Computed properties of Ag2H6SeSO10 (P1)

Ag2H6SeSO10 was modelled from NaH3SO5 (Cc) by replacing 50% of the S by Se in an ordered pattern, then replacing Na by Ag.

The geometry is from PBEsol (our DFT code, 420 eV cutoff). Single-point runs followed with the hybrid PBE0@PBE (GPAW). Values from the machine-learned potential MACE-MPA-0 follow a separate relaxation.

Computing times, on virtual CPUs of a shared Intel Xeon (Granite Rapids) server
Method | k-points | One run
PBEsol (our DFT code) | 4×4×3 | 2.7 min on 1 CPU
r2SCAN (our DFT code) | 4×4×3 | 83 s on 1 CPU
PBE0@PBE (GPAW) | 2×2×2 | not given
MACE-MPA-0 | n/a | under 1 s on 1 CPU
One run is the wall time to compute the 20-atom cell from scratch, at fixed geometry with those k-points, plus any analysis of its bands, orbitals and charges, which differs between methods.

The formation energy's elemental references include the S8 molecule.

Triclinic, P1 (No. 1), with a = 5.573 Å, b = 5.578 Å, c = 8.032 Å, α = 74.2°, β = 73.8°, γ = 89.2°
H (0.511, 0.142, 0.773), (0.133, 0.488, 0.275), (0.780, 0.287, 0.703), (0.260, 0.764, 0.204), (0.816, 0.908, 0.015), (0.913, 0.827, 0.499)
O (0.075, 0.208, 0.667), (0.163, 0.061, 0.168), (0.088, 0.744, 0.608), (0.740, 0.083, 0.129), (0.856, 0.784, 0.935), (0.791, 0.867, 0.417), (0.369, 0.861, 0.806), (0.864, 0.326, 0.305), (0.596, 0.314, 0.738), (0.298, 0.585, 0.239)
Ag (0.460, 0.506, 0.484), (0.502, 0.459, 0.987)
Se (0.110, 0.909, 0.746)
S (0.898, 0.097, 0.247)

Property | Method and value
Band gap (eV) | PBEsol gives 1.61, PBE0@PBE gives 4.41
Formation energy (eV/atom) | PBEsol gives −0.927, MACE-MPA-0 gives −1.045
Volume per atom (Å³) | PBEsol gives 11.51, MACE-MPA-0 gives 12.66
Mean static permittivity | PBEsol gives 7.6

In PBEsol the gap is nearly direct; the valence edge is mainly Ag d and O p. In VASP, PBEsol gives a band gap of 1.46 eV.

At 0 K, PBEsol finds no imaginary vibration at the zone centre.